Relaxed structures: Ti9O17

Biaxial strain was applied to Ti9O17 in the (010) plane. Positive strain is tensile. The atoms and the rest of the lattice relaxed, so that the only stress is the imposed one.

Ti9O17 (P-1), relaxed in r2SCAN:
{"group": "P-1", "cell": {"a": 5.515, "b": 7.127, "c": 14.739, "alpha": 96.78, "beta": 90.42, "gamma": 108.45}, "sites": [["O", "2i", 0.0446, 0.3235, 0.4573], ["O", "2i", 0.0456, 0.613, 0.7276], ["O", "2i", 0.0598, 0.1359, 0.1263], ["O", "2i", 0.1053, 0.2593, 0.6414], ["O", "2i", 0.1243, 0.7876, 0.0377], ["O", "2i", 0.1426, 0.1148, 0.3077], ["O", "2i", 0.1968, 0.7618, 0.2239], ["O", "2i", 0.2255, 0.5351, 0.8937], ["O", "2i", 0.2829, 0.1867, 0.8067], ["O", "2i", 0.2933, 0.5123, 0.0792], ["O", "2i", 0.2964, 0.0408, 0.4786], ["O", "2i", 0.3525, 0.687, 0.4048], ["O", "2i", 0.3583, 0.1663, 0.9906], ["O", "2i", 0.3829, 0.9492, 0.6584], ["O", "2i", 0.4568, 0.6044, 0.5709], ["O", "2i", 0.4585, 0.9119, 0.8447], ["O", "2i", 0.48, 0.4433, 0.2443], ["Ti", "1a", 0, 0, 0], ["Ti", "1c", 0, 0.5, 0], ["Ti", "2i", 0.1663, 0.904, 0.7725], ["Ti", "2i", 0.1678, 0.4031, 0.7737], ["Ti", "2i", 0.2522, 0.4024, 0.3407], ["Ti", "2i", 0.2531, 0.9063, 0.3409], ["Ti", "2i", 0.3019, 0.8091, 0.54], ["Ti", "2i", 0.303, 0.3125, 0.5427], ["Ti", "2i", 0.4122, 0.2961, 0.1139], ["Ti", "2i", 0.417, 0.7973, 0.1135]]}

Ti9O17 (P-1), relaxed in PBEsol:
{"group": "P-1", "cell": {"a": 5.498, "b": 7.111, "c": 14.695, "alpha": 96.89, "beta": 90.5, "gamma": 108.56}, "sites": [["O", "2i", 0.0447, 0.3239, 0.4573], ["O", "2i", 0.0464, 0.6135, 0.7276], ["O", "2i", 0.0596, 0.1355, 0.1265], ["O", "2i", 0.1059, 0.26, 0.6413], ["O", "2i", 0.124, 0.7876, 0.0377], ["O", "2i", 0.1433, 0.1145, 0.3081], ["O", "2i", 0.1969, 0.7614, 0.2238], ["O", "2i", 0.2258, 0.5359, 0.8938], ["O", "2i", 0.2829, 0.1876, 0.8069], ["O", "2i", 0.2934, 0.512, 0.0792], ["O", "2i", 0.2966, 0.0415, 0.4785], ["O", "2i", 0.3518, 0.6865, 0.4049], ["O", "2i", 0.3585, 0.1661, 0.9907], ["O", "2i", 0.3822, 0.9507, 0.6583], ["O", "2i", 0.457, 0.6051, 0.5711], ["O", "2i", 0.4586, 0.912, 0.8444], ["O", "2i", 0.4798, 0.443, 0.2444], ["Ti", "1a", 0, 0, 0], ["Ti", "1c", 0, 0.5, 0], ["Ti", "2i", 0.1675, 0.9052, 0.7719], ["Ti", "2i", 0.168, 0.4039, 0.7736], ["Ti", "2i", 0.2509, 0.4012, 0.3409], ["Ti", "2i", 0.2528, 0.905, 0.3415], ["Ti", "2i", 0.3029, 0.8096, 0.5394], ["Ti", "2i", 0.3042, 0.3133, 0.5424], ["Ti", "2i", 0.4116, 0.2955, 0.1141], ["Ti", "2i", 0.4164, 0.7969, 0.1137]]}

Ti9O17 (P-1), relaxed in r2SCAN+D3(BJ)-ATM:
{"group": "P-1", "cell": {"a": 5.503, "b": 7.112, "c": 14.709, "alpha": 96.8, "beta": 90.38, "gamma": 108.4}, "sites": [["O", "2i", 0.0449, 0.3244, 0.4573], ["O", "2i", 0.0466, 0.613, 0.7274], ["O", "2i", 0.0595, 0.1361, 0.1264], ["O", "2i", 0.1055, 0.259, 0.6415], ["O", "2i", 0.1238, 0.7876, 0.0379], ["O", "2i", 0.143, 0.1149, 0.3078], ["O", "2i", 0.1972, 0.7614, 0.2238], ["O", "2i", 0.2254, 0.5357, 0.8938], ["O", "2i", 0.2825, 0.1869, 0.8069], ["O", "2i", 0.2937, 0.5122, 0.0791], ["O", "2i", 0.2959, 0.0409, 0.4785], ["O", "2i", 0.3522, 0.6872, 0.4048], ["O", "2i", 0.3586, 0.1659, 0.9906], ["O", "2i", 0.3821, 0.95, 0.6584], ["O", "2i", 0.4566, 0.6045, 0.5711], ["O", "2i", 0.459, 0.9119, 0.8444], ["O", "2i", 0.4798, 0.4437, 0.2443], ["Ti", "1a", 0, 0, 0], ["Ti", "1c", 0, 0.5, 0], ["Ti", "2i", 0.1663, 0.9039, 0.7722], ["Ti", "2i", 0.1673, 0.4029, 0.7737], ["Ti", "2i", 0.2521, 0.4026, 0.3408], ["Ti", "2i", 0.2535, 0.9062, 0.3411], ["Ti", "2i", 0.3017, 0.8089, 0.5398], ["Ti", "2i", 0.3031, 0.3125, 0.5426], ["Ti", "2i", 0.4123, 0.2962, 0.1141], ["Ti", "2i", 0.4172, 0.7974, 0.1136]]}

Ti9O17 (P-1), -2% biaxial strain in the (010) plane, relaxed in r2SCAN:
{"group": "P-1", "cell": {"a": 5.406, "b": 7.188, "c": 14.444, "alpha": 96.67, "beta": 90.43, "gamma": 107.44}, "sites": [["O", "2i", 0.0437, 0.3285, 0.4574], ["O", "2i", 0.0565, 0.616, 0.7275], ["O", "2i", 0.0579, 0.139, 0.1261], ["O", "2i", 0.1077, 0.2562, 0.6422], ["O", "2i", 0.1174, 0.7852, 0.0382], ["O", "2i", 0.1474, 0.1185, 0.3076], ["O", "2i", 0.1982, 0.7588, 0.224], ["O", "2i", 0.2256, 0.5393, 0.8937], ["O", "2i", 0.277, 0.185, 0.8079], ["O", "2i", 0.294, 0.0435, 0.4787], ["O", "2i", 0.2989, 0.5142, 0.0788], ["O", "2i", 0.3482, 0.6871, 0.404], ["O", "2i", 0.3593, 0.1629, 0.9912], ["O", "2i", 0.3805, 0.955, 0.6584], ["O", "2i", 0.455, 0.6049, 0.5721], ["O", "2i", 0.4661, 0.9144, 0.8441], ["O", "2i", 0.4775, 0.4474, 0.2438], ["Ti", "1a", 0, 0, 0], ["Ti", "1c", 0, 0.5, 0], ["Ti", "2i", 0.1661, 0.4008, 0.7734], ["Ti", "2i", 0.1701, 0.9052, 0.7711], ["Ti", "2i", 0.2465, 0.4034, 0.3412], ["Ti", "2i", 0.2521, 0.9091, 0.3422], ["Ti", "2i", 0.3025, 0.8109, 0.5387], ["Ti", "2i", 0.3084, 0.3169, 0.5428], ["Ti", "2i", 0.412, 0.2961, 0.1152], ["Ti", "2i", 0.4156, 0.7958, 0.1139]]}

Ti9O17 (P-1), -2% biaxial strain in the (010) plane, relaxed in PBEsol:
{"group": "P-1", "cell": {"a": 5.388, "b": 7.173, "c": 14.401, "alpha": 96.83, "beta": 90.5, "gamma": 107.5}, "sites": [["O", "2i", 0.0435, 0.329, 0.4574], ["O", "2i", 0.0572, 0.139, 0.1263], ["O", "2i", 0.0584, 0.617, 0.7273], ["O", "2i", 0.1079, 0.2563, 0.642], ["O", "2i", 0.1163, 0.785, 0.0383], ["O", "2i", 0.149, 0.1186, 0.3079], ["O", "2i", 0.1984, 0.7577, 0.224], ["O", "2i", 0.2257, 0.5407, 0.8937], ["O", "2i", 0.2763, 0.1856, 0.8081], ["O", "2i", 0.2939, 0.0442, 0.4787], ["O", "2i", 0.2997, 0.514, 0.0786], ["O", "2i", 0.3473, 0.6863, 0.4042], ["O", "2i", 0.3598, 0.1621, 0.9913], ["O", "2i", 0.3799, 0.9573, 0.6581], ["O", "2i", 0.4549, 0.6058, 0.5724], ["O", "2i", 0.4672, 0.9149, 0.8436], ["O", "2i", 0.477, 0.4479, 0.244], ["Ti", "1a", 0, 0, 0], ["Ti", "1c", 0, 0.5, 0], ["Ti", "2i", 0.1666, 0.4014, 0.7733], ["Ti", "2i", 0.171, 0.9062, 0.7707], ["Ti", "2i", 0.245, 0.4027, 0.3414], ["Ti", "2i", 0.2513, 0.9082, 0.3425], ["Ti", "2i", 0.3036, 0.812, 0.5382], ["Ti", "2i", 0.3096, 0.3183, 0.5425], ["Ti", "2i", 0.4113, 0.296, 0.1154], ["Ti", "2i", 0.4153, 0.7959, 0.114]]}

Ti9O17 (P-1), -2% biaxial strain in the (010) plane, relaxed in r2SCAN+D3(BJ)-ATM:
{"group": "P-1", "cell": {"a": 5.392, "b": 7.174, "c": 14.415, "alpha": 96.71, "beta": 90.37, "gamma": 107.36}, "sites": [["O", "2i", 0.0439, 0.3293, 0.4575], ["O", "2i", 0.0573, 0.1398, 0.1261], ["O", "2i", 0.0581, 0.6162, 0.727], ["O", "2i", 0.1081, 0.2556, 0.6424], ["O", "2i", 0.1163, 0.7851, 0.0386], ["O", "2i", 0.1481, 0.1186, 0.3075], ["O", "2i", 0.1989, 0.7578, 0.2241], ["O", "2i", 0.2251, 0.5405, 0.8936], ["O", "2i", 0.276, 0.185, 0.8083], ["O", "2i", 0.2935, 0.0437, 0.4787], ["O", "2i", 0.2999, 0.5142, 0.0784], ["O", "2i", 0.3475, 0.6871, 0.404], ["O", "2i", 0.3599, 0.1619, 0.9913], ["O", "2i", 0.3798, 0.9561, 0.6583], ["O", "2i", 0.4547, 0.6052, 0.5724], ["O", "2i", 0.4673, 0.9146, 0.8436], ["O", "2i", 0.477, 0.4483, 0.2438], ["Ti", "1a", 0, 0, 0], ["Ti", "1c", 0, 0.5, 0], ["Ti", "2i", 0.1657, 0.4008, 0.7734], ["Ti", "2i", 0.17, 0.9052, 0.7709], ["Ti", "2i", 0.2463, 0.4036, 0.3413], ["Ti", "2i", 0.2524, 0.9089, 0.3423], ["Ti", "2i", 0.3022, 0.811, 0.5386], ["Ti", "2i", 0.3086, 0.3171, 0.5428], ["Ti", "2i", 0.412, 0.2961, 0.1153], ["Ti", "2i", 0.4158, 0.7959, 0.1139]]}

Ti9O17 (P-1), -1% biaxial strain in the (010) plane, relaxed in r2SCAN:
{"group": "P-1", "cell": {"a": 5.461, "b": 7.157, "c": 14.591, "alpha": 96.7, "beta": 90.43, "gamma": 107.96}, "sites": [["O", "2i", 0.0443, 0.3261, 0.4572], ["O", "2i", 0.0507, 0.6144, 0.7276], ["O", "2i", 0.0591, 0.1372, 0.1262], ["O", "2i", 0.1064, 0.2579, 0.6418], ["O", "2i", 0.1211, 0.7864, 0.0378], ["O", "2i", 0.145, 0.1167, 0.3077], ["O", "2i", 0.1974, 0.7605, 0.2238], ["O", "2i", 0.2257, 0.537, 0.8937], ["O", "2i", 0.2802, 0.1859, 0.8072], ["O", "2i", 0.2952, 0.0421, 0.4786], ["O", "2i", 0.2959, 0.5133, 0.0791], ["O", "2i", 0.3506, 0.6871, 0.4044], ["O", "2i", 0.3587, 0.1648, 0.9909], ["O", "2i", 0.3815, 0.9519, 0.6584], ["O", "2i", 0.4558, 0.6046, 0.5715], ["O", "2i", 0.4619, 0.9131, 0.8445], ["O", "2i", 0.479, 0.4452, 0.2441], ["Ti", "1a", 0, 0, 0], ["Ti", "1c", 0, 0.5, 0], ["Ti", "2i", 0.1669, 0.402, 0.7736], ["Ti", "2i", 0.1684, 0.9048, 0.7717], ["Ti", "2i", 0.2494, 0.4028, 0.341], ["Ti", "2i", 0.2528, 0.9076, 0.3415], ["Ti", "2i", 0.3022, 0.8098, 0.5393], ["Ti", "2i", 0.3056, 0.3145, 0.5427], ["Ti", "2i", 0.4121, 0.2961, 0.1145], ["Ti", "2i", 0.4163, 0.7966, 0.1137]]}

Ti9O17 (P-1), -1% biaxial strain in the (010) plane, relaxed in PBEsol:
{"group": "P-1", "cell": {"a": 5.443, "b": 7.142, "c": 14.548, "alpha": 96.84, "beta": 90.5, "gamma": 108.04}, "sites": [["O", "2i", 0.0443, 0.3265, 0.4573], ["O", "2i", 0.052, 0.6152, 0.7275], ["O", "2i", 0.0586, 0.137, 0.1264], ["O", "2i", 0.1067, 0.2583, 0.6417], ["O", "2i", 0.1203, 0.7863, 0.038], ["O", "2i", 0.1462, 0.1166, 0.308], ["O", "2i", 0.1976, 0.7597, 0.2238], ["O", "2i", 0.2259, 0.538, 0.8938], ["O", "2i", 0.2799, 0.1866, 0.8074], ["O", "2i", 0.2951, 0.0428, 0.4785], ["O", "2i", 0.2963, 0.513, 0.079], ["O", "2i", 0.3498, 0.6865, 0.4046], ["O", "2i", 0.359, 0.1643, 0.9909], ["O", "2i", 0.3809, 0.9538, 0.6582], ["O", "2i", 0.4559, 0.6054, 0.5717], ["O", "2i", 0.4627, 0.9134, 0.8441], ["O", "2i", 0.4786, 0.4453, 0.2442], ["Ti", "1a", 0, 0, 0], ["Ti", "1c", 0, 0.5, 0], ["Ti", "2i", 0.1673, 0.4027, 0.7735], ["Ti", "2i", 0.1695, 0.9059, 0.7712], ["Ti", "2i", 0.248, 0.4019, 0.3412], ["Ti", "2i", 0.2521, 0.9066, 0.342], ["Ti", "2i", 0.3032, 0.8107, 0.5388], ["Ti", "2i", 0.3068, 0.3156, 0.5424], ["Ti", "2i", 0.4113, 0.2959, 0.1148], ["Ti", "2i", 0.4159, 0.7966, 0.1139]]}

Ti9O17 (P-1), -1% biaxial strain in the (010) plane, relaxed in r2SCAN+D3(BJ)-ATM:
{"group": "P-1", "cell": {"a": 5.447, "b": 7.143, "c": 14.562, "alpha": 96.74, "beta": 90.38, "gamma": 107.88}, "sites": [["O", "2i", 0.0446, 0.3269, 0.4573], ["O", "2i", 0.052, 0.6145, 0.7273], ["O", "2i", 0.0586, 0.1378, 0.1262], ["O", "2i", 0.1067, 0.2574, 0.642], ["O", "2i", 0.1202, 0.7863, 0.0381], ["O", "2i", 0.1457, 0.1168, 0.3076], ["O", "2i", 0.198, 0.7598, 0.2239], ["O", "2i", 0.2253, 0.5379, 0.8937], ["O", "2i", 0.2794, 0.186, 0.8076], ["O", "2i", 0.2947, 0.0423, 0.4786], ["O", "2i", 0.2966, 0.5132, 0.0788], ["O", "2i", 0.3501, 0.6873, 0.4045], ["O", "2i", 0.3591, 0.164, 0.991], ["O", "2i", 0.3807, 0.9529, 0.6584], ["O", "2i", 0.4556, 0.6048, 0.5717], ["O", "2i", 0.4629, 0.9132, 0.8441], ["O", "2i", 0.4786, 0.4459, 0.244], ["Ti", "1a", 0, 0, 0], ["Ti", "1c", 0, 0.5, 0], ["Ti", "2i", 0.1664, 0.4019, 0.7735], ["Ti", "2i", 0.1683, 0.9048, 0.7714], ["Ti", "2i", 0.2492, 0.4029, 0.3411], ["Ti", "2i", 0.2532, 0.9075, 0.3417], ["Ti", "2i", 0.3019, 0.8099, 0.5392], ["Ti", "2i", 0.3058, 0.3147, 0.5427], ["Ti", "2i", 0.4121, 0.2961, 0.1147], ["Ti", "2i", 0.4164, 0.7966, 0.1138]]}

Ti9O17 (P-1), +1% biaxial strain in the (010) plane, relaxed in r2SCAN:
{"group": "P-1", "cell": {"a": 5.571, "b": 7.098, "c": 14.886, "alpha": 96.89, "beta": 90.43, "gamma": 108.95}, "sites": [["O", "2i", 0.041, 0.6116, 0.7276], ["O", "2i", 0.0442, 0.3211, 0.4575], ["O", "2i", 0.0604, 0.1347, 0.1265], ["O", "2i", 0.1044, 0.2604, 0.6409], ["O", "2i", 0.1274, 0.7888, 0.0376], ["O", "2i", 0.1399, 0.1135, 0.308], ["O", "2i", 0.1958, 0.7632, 0.224], ["O", "2i", 0.2254, 0.5334, 0.8936], ["O", "2i", 0.2856, 0.1875, 0.8061], ["O", "2i", 0.2909, 0.5114, 0.0793], ["O", "2i", 0.2976, 0.0395, 0.4787], ["O", "2i", 0.3544, 0.6865, 0.405], ["O", "2i", 0.3582, 0.1677, 0.9903], ["O", "2i", 0.385, 0.9468, 0.6581], ["O", "2i", 0.4551, 0.9106, 0.8449], ["O", "2i", 0.4579, 0.604, 0.5705], ["O", "2i", 0.4808, 0.4417, 0.2446], ["Ti", "1a", 0, 0, 0], ["Ti", "1c", 0, 0.5, 0], ["Ti", "2i", 0.1639, 0.903, 0.7735], ["Ti", "2i", 0.1689, 0.4039, 0.7739], ["Ti", "2i", 0.2529, 0.9054, 0.3401], ["Ti", "2i", 0.2549, 0.403, 0.3404], ["Ti", "2i", 0.2997, 0.3103, 0.5424], ["Ti", "2i", 0.3022, 0.8084, 0.5407], ["Ti", "2i", 0.4125, 0.2963, 0.1133], ["Ti", "2i", 0.4181, 0.7979, 0.113]]}

Ti9O17 (P-1), +1% biaxial strain in the (010) plane, relaxed in PBEsol:
{"group": "P-1", "cell": {"a": 5.553, "b": 7.082, "c": 14.841, "alpha": 96.99, "beta": 90.5, "gamma": 109.08}, "sites": [["O", "2i", 0.0417, 0.612, 0.7275], ["O", "2i", 0.0445, 0.3214, 0.4575], ["O", "2i", 0.0601, 0.1343, 0.1266], ["O", "2i", 0.1049, 0.2612, 0.6408], ["O", "2i", 0.1272, 0.789, 0.0377], ["O", "2i", 0.1405, 0.1131, 0.3083], ["O", "2i", 0.196, 0.7628, 0.2239], ["O", "2i", 0.2254, 0.5339, 0.8937], ["O", "2i", 0.2858, 0.1883, 0.8063], ["O", "2i", 0.2908, 0.5109, 0.0793], ["O", "2i", 0.2977, 0.0401, 0.4784], ["O", "2i", 0.3536, 0.6861, 0.4053], ["O", "2i", 0.3584, 0.1676, 0.9904], ["O", "2i", 0.3842, 0.9482, 0.6581], ["O", "2i", 0.4551, 0.9105, 0.8446], ["O", "2i", 0.4582, 0.6047, 0.5706], ["O", "2i", 0.4805, 0.4413, 0.2447], ["Ti", "1a", 0, 0, 0], ["Ti", "1c", 0, 0.5, 0], ["Ti", "2i", 0.1656, 0.9042, 0.7729], ["Ti", "2i", 0.1693, 0.4047, 0.7738], ["Ti", "2i", 0.2524, 0.9043, 0.3407], ["Ti", "2i", 0.2535, 0.4019, 0.3406], ["Ti", "2i", 0.3011, 0.311, 0.5421], ["Ti", "2i", 0.3032, 0.8087, 0.5401], ["Ti", "2i", 0.4116, 0.2956, 0.1135], ["Ti", "2i", 0.4172, 0.7975, 0.1133]]}

Ti9O17 (P-1), +1% biaxial strain in the (010) plane, relaxed in r2SCAN+D3(BJ)-ATM:
{"group": "P-1", "cell": {"a": 5.557, "b": 7.083, "c": 14.856, "alpha": 96.91, "beta": 90.38, "gamma": 108.89}, "sites": [["O", "2i", 0.042, 0.6116, 0.7273], ["O", "2i", 0.0447, 0.3219, 0.4575], ["O", "2i", 0.06, 0.135, 0.1265], ["O", "2i", 0.1046, 0.2602, 0.641], ["O", "2i", 0.1268, 0.7888, 0.0378], ["O", "2i", 0.1404, 0.1134, 0.3079], ["O", "2i", 0.1965, 0.7626, 0.224], ["O", "2i", 0.2251, 0.534, 0.8937], ["O", "2i", 0.2851, 0.1877, 0.8064], ["O", "2i", 0.2913, 0.5112, 0.0791], ["O", "2i", 0.297, 0.0396, 0.4786], ["O", "2i", 0.354, 0.6869, 0.4051], ["O", "2i", 0.3585, 0.1673, 0.9904], ["O", "2i", 0.384, 0.9476, 0.6582], ["O", "2i", 0.4558, 0.9106, 0.8446], ["O", "2i", 0.4577, 0.6042, 0.5707], ["O", "2i", 0.4805, 0.442, 0.2446], ["Ti", "1a", 0, 0, 0], ["Ti", "1c", 0, 0.5, 0], ["Ti", "2i", 0.1641, 0.903, 0.7731], ["Ti", "2i", 0.1684, 0.4038, 0.7739], ["Ti", "2i", 0.2534, 0.9052, 0.3403], ["Ti", "2i", 0.2547, 0.4029, 0.3405], ["Ti", "2i", 0.3, 0.3105, 0.5424], ["Ti", "2i", 0.3019, 0.8083, 0.5405], ["Ti", "2i", 0.4125, 0.2962, 0.1135], ["Ti", "2i", 0.4181, 0.798, 0.1132]]}

Ti9O17 (P-1), +2% biaxial strain in the (010) plane, relaxed in r2SCAN:
{"group": "P-1", "cell": {"a": 5.627, "b": 7.07, "c": 15.033, "alpha": 97.04, "beta": 90.43, "gamma": 109.41}, "sites": [["O", "2i", 0.0373, 0.6106, 0.7274], ["O", "2i", 0.0435, 0.3184, 0.4578], ["O", "2i", 0.0606, 0.1338, 0.1265], ["O", "2i", 0.1038, 0.2613, 0.6404], ["O", "2i", 0.1301, 0.79, 0.0377], ["O", "2i", 0.1373, 0.1122, 0.308], ["O", "2i", 0.1947, 0.7643, 0.2244], ["O", "2i", 0.2251, 0.5321, 0.8934], ["O", "2i", 0.2878, 0.1882, 0.8058], ["O", "2i", 0.2888, 0.5104, 0.0792], ["O", "2i", 0.2989, 0.0389, 0.4789], ["O", "2i", 0.3554, 0.6856, 0.4051], ["O", "2i", 0.3584, 0.1688, 0.9901], ["O", "2i", 0.3877, 0.9451, 0.6576], ["O", "2i", 0.4523, 0.9096, 0.845], ["O", "2i", 0.459, 0.6037, 0.5702], ["O", "2i", 0.4814, 0.4404, 0.2449], ["Ti", "1a", 0, 0, 0], ["Ti", "1c", 0, 0.5, 0], ["Ti", "2i", 0.161, 0.9018, 0.7748], ["Ti", "2i", 0.1702, 0.4044, 0.7741], ["Ti", "2i", 0.2524, 0.9047, 0.3394], ["Ti", "2i", 0.2573, 0.4037, 0.34], ["Ti", "2i", 0.2964, 0.3088, 0.5422], ["Ti", "2i", 0.3029, 0.8081, 0.5412], ["Ti", "2i", 0.4129, 0.2965, 0.1128], ["Ti", "2i", 0.4194, 0.7986, 0.1124]]}

Ti9O17 (P-1), +2% biaxial strain in the (010) plane, relaxed in PBEsol:
{"group": "P-1", "cell": {"a": 5.608, "b": 7.054, "c": 14.988, "alpha": 97.12, "beta": 90.5, "gamma": 109.56}, "sites": [["O", "2i", 0.0375, 0.6106, 0.7272], ["O", "2i", 0.044, 0.3187, 0.4579], ["O", "2i", 0.0605, 0.1335, 0.1266], ["O", "2i", 0.1044, 0.2622, 0.6403], ["O", "2i", 0.1302, 0.7904, 0.0377], ["O", "2i", 0.1375, 0.1116, 0.3084], ["O", "2i", 0.1951, 0.7639, 0.2242], ["O", "2i", 0.2251, 0.5324, 0.8935], ["O", "2i", 0.2882, 0.1891, 0.8059], ["O", "2i", 0.2884, 0.5098, 0.0792], ["O", "2i", 0.2992, 0.0393, 0.4786], ["O", "2i", 0.3548, 0.6854, 0.4054], ["O", "2i", 0.3585, 0.1688, 0.9902], ["O", "2i", 0.3867, 0.9461, 0.6577], ["O", "2i", 0.4519, 0.9093, 0.8448], ["O", "2i", 0.4595, 0.6044, 0.5702], ["O", "2i", 0.4811, 0.4398, 0.2449], ["Ti", "1a", 0, 0, 0], ["Ti", "1c", 0, 0.5, 0], ["Ti", "2i", 0.1628, 0.903, 0.7741], ["Ti", "2i", 0.1707, 0.4052, 0.774], ["Ti", "2i", 0.2521, 0.9033, 0.34], ["Ti", "2i", 0.256, 0.4022, 0.3402], ["Ti", "2i", 0.2979, 0.3091, 0.5419], ["Ti", "2i", 0.3037, 0.8081, 0.5407], ["Ti", "2i", 0.412, 0.2957, 0.1129], ["Ti", "2i", 0.4182, 0.7981, 0.1128]]}

Ti9O17 (P-1), +2% biaxial strain in the (010) plane, relaxed in r2SCAN+D3(BJ)-ATM:
{"group": "P-1", "cell": {"a": 5.612, "b": 7.055, "c": 15.003, "alpha": 97.04, "beta": 90.38, "gamma": 109.36}, "sites": [["O", "2i", 0.0381, 0.6104, 0.7272], ["O", "2i", 0.0441, 0.3193, 0.4578], ["O", "2i", 0.0602, 0.134, 0.1266], ["O", "2i", 0.1039, 0.2611, 0.6405], ["O", "2i", 0.1297, 0.7901, 0.0378], ["O", "2i", 0.1377, 0.112, 0.3079], ["O", "2i", 0.1954, 0.7638, 0.2242], ["O", "2i", 0.2248, 0.5325, 0.8935], ["O", "2i", 0.2876, 0.1885, 0.8059], ["O", "2i", 0.289, 0.5102, 0.0791], ["O", "2i", 0.2982, 0.0387, 0.4788], ["O", "2i", 0.3552, 0.6862, 0.4052], ["O", "2i", 0.3586, 0.1685, 0.9901], ["O", "2i", 0.3865, 0.9457, 0.6578], ["O", "2i", 0.4528, 0.9095, 0.8448], ["O", "2i", 0.4589, 0.6039, 0.5703], ["O", "2i", 0.4811, 0.4406, 0.2448], ["Ti", "1a", 0, 0, 0], ["Ti", "1c", 0, 0.5, 0], ["Ti", "2i", 0.1614, 0.9019, 0.7743], ["Ti", "2i", 0.1696, 0.4044, 0.7741], ["Ti", "2i", 0.2531, 0.9044, 0.3396], ["Ti", "2i", 0.2572, 0.4035, 0.3401], ["Ti", "2i", 0.2968, 0.3089, 0.5422], ["Ti", "2i", 0.3024, 0.8078, 0.5411], ["Ti", "2i", 0.4129, 0.2964, 0.113], ["Ti", "2i", 0.4194, 0.7986, 0.1126]]}

Ti9O17 (P-1), +2% biaxial strain in the (010) plane, other dimensions held, relaxed in r2SCAN:
{"group": "P-1", "cell": {"a": 5.627, "b": 7.143, "c": 15.033, "alpha": 96.9, "beta": 90.43, "gamma": 108.8}, "sites": [["O", "2i", 0.0384, 0.6127, 0.728], ["O", "2i", 0.042, 0.3168, 0.4577], ["O", "2i", 0.0614, 0.1342, 0.1262], ["O", "2i", 0.1038, 0.2613, 0.6401], ["O", "2i", 0.1289, 0.7883, 0.0374], ["O", "2i", 0.1385, 0.1129, 0.3079], ["O", "2i", 0.1934, 0.7639, 0.2247], ["O", "2i", 0.2262, 0.5325, 0.893], ["O", "2i", 0.2864, 0.187, 0.8056], ["O", "2i", 0.2902, 0.5118, 0.0793], ["O", "2i", 0.3003, 0.0403, 0.4794], ["O", "2i", 0.3552, 0.6845, 0.4047], ["O", "2i", 0.3574, 0.1685, 0.9904], ["O", "2i", 0.3895, 0.9458, 0.6576], ["O", "2i", 0.4532, 0.9114, 0.8457], ["O", "2i", 0.4586, 0.6038, 0.5699], ["O", "2i", 0.4817, 0.4409, 0.245], ["Ti", "1a", 0, 0, 0], ["Ti", "1c", 0, 0.5, 0], ["Ti", "2i", 0.1629, 0.9033, 0.7754], ["Ti", "2i", 0.1722, 0.4051, 0.7741], ["Ti", "2i", 0.2506, 0.9047, 0.3391], ["Ti", "2i", 0.2545, 0.4022, 0.3399], ["Ti", "2i", 0.2989, 0.3114, 0.5424], ["Ti", "2i", 0.3038, 0.8108, 0.5416], ["Ti", "2i", 0.4125, 0.2961, 0.1126], ["Ti", "2i", 0.4177, 0.7975, 0.1125]]}

Ti9O17 (P-1), +2% biaxial strain in the (010) plane, other dimensions held, relaxed in PBEsol:
{"group": "P-1", "cell": {"a": 5.608, "b": 7.128, "c": 14.988, "alpha": 97.01, "beta": 90.5, "gamma": 108.9}, "sites": [["O", "2i", 0.0389, 0.6129, 0.7279], ["O", "2i", 0.0423, 0.3168, 0.4578], ["O", "2i", 0.0613, 0.1339, 0.1262], ["O", "2i", 0.1043, 0.2622, 0.6401], ["O", "2i", 0.1288, 0.7885, 0.0375], ["O", "2i", 0.1385, 0.1122, 0.3082], ["O", "2i", 0.1935, 0.7633, 0.2245], ["O", "2i", 0.2264, 0.5331, 0.8931], ["O", "2i", 0.2867, 0.1878, 0.8057], ["O", "2i", 0.29, 0.5113, 0.0793], ["O", "2i", 0.3007, 0.0409, 0.4791], ["O", "2i", 0.3543, 0.6844, 0.405], ["O", "2i", 0.3574, 0.1683, 0.9905], ["O", "2i", 0.3888, 0.9468, 0.6577], ["O", "2i", 0.4533, 0.9114, 0.8454], ["O", "2i", 0.4591, 0.6046, 0.5699], ["O", "2i", 0.4814, 0.4401, 0.245], ["Ti", "1a", 0, 0, 0], ["Ti", "1c", 0, 0.5, 0], ["Ti", "2i", 0.1647, 0.9046, 0.7746], ["Ti", "2i", 0.1729, 0.4063, 0.7739], ["Ti", "2i", 0.25, 0.9029, 0.3397], ["Ti", "2i", 0.253, 0.4003, 0.3402], ["Ti", "2i", 0.3007, 0.312, 0.5423], ["Ti", "2i", 0.3047, 0.811, 0.5411], ["Ti", "2i", 0.4116, 0.2952, 0.1127], ["Ti", "2i", 0.4165, 0.7969, 0.1129]]}
